Relaxed structures: HfZrCN

In HfZrCN, every N atom was replaced by O, Si or As. Each began in the structure of HfZrCN, and the atoms and the lattice relaxed within its symmetry.

HfZrCO (P4/mmm), relaxed in PBE (VASP):
{"group": "P4/mmm", "cell": {"a": 3.275, "c": 4.603}, "sites": [["C", "1b", 0, 0, 0.5], ["Hf", "1a", 0, 0, 0], ["O", "1c", 0.5, 0.5, 0], ["Zr", "1d", 0.5, 0.5, 0.5]]}

HfZrCSi (P4/mmm), relaxed in PBE (VASP):
{"group": "P4/mmm", "cell": {"a": 3.568, "c": 5.074}, "sites": [["C", "1b", 0, 0, 0.5], ["Hf", "1a", 0, 0, 0], ["Si", "1c", 0.5, 0.5, 0], ["Zr", "1d", 0.5, 0.5, 0.5]]}

HfZrCAs (P4/mmm), unstable to distortion according to a learned potential, relaxed in PBE (VASP):
{"group": "P4/mmm", "cell": {"a": 3.613, "c": 5.106}, "sites": [["As", "1c", 0.5, 0.5, 0], ["C", "1b", 0, 0, 0.5], ["Hf", "1a", 0, 0, 0], ["Zr", "1d", 0.5, 0.5, 0.5]]}

HfZrCAs (P4/mmm), unstable to distortion according to a learned potential, relaxed in r2SCAN (our DFT code):
{"group": "P4/mmm", "cell": {"a": 3.602, "c": 5.099}, "sites": [["As", "1c", 0.5, 0.5, 0], ["C", "1b", 0, 0, 0.5], ["Hf", "1a", 0, 0, 0], ["Zr", "1d", 0.5, 0.5, 0.5]]}

HfZrCO (P4/mmm), held on the lattice of HfZrCN, relaxed in PBEsol (our DFT code):
{"group": "P4/mmm", "cell": {"a": 3.243, "c": 4.581}, "sites": [["C", "1b", 0, 0, 0.5], ["Hf", "1a", 0, 0, 0], ["O", "1c", 0.5, 0.5, 0], ["Zr", "1d", 0.5, 0.5, 0.5]]}

HfZrCO (P4/mmm), held on the lattice of HfZrCN, relaxed in PBE (VASP):
{"group": "P4/mmm", "cell": {"a": 3.268, "c": 4.621}, "sites": [["C", "1b", 0, 0, 0.5], ["Hf", "1a", 0, 0, 0], ["O", "1c", 0.5, 0.5, 0], ["Zr", "1d", 0.5, 0.5, 0.5]]}
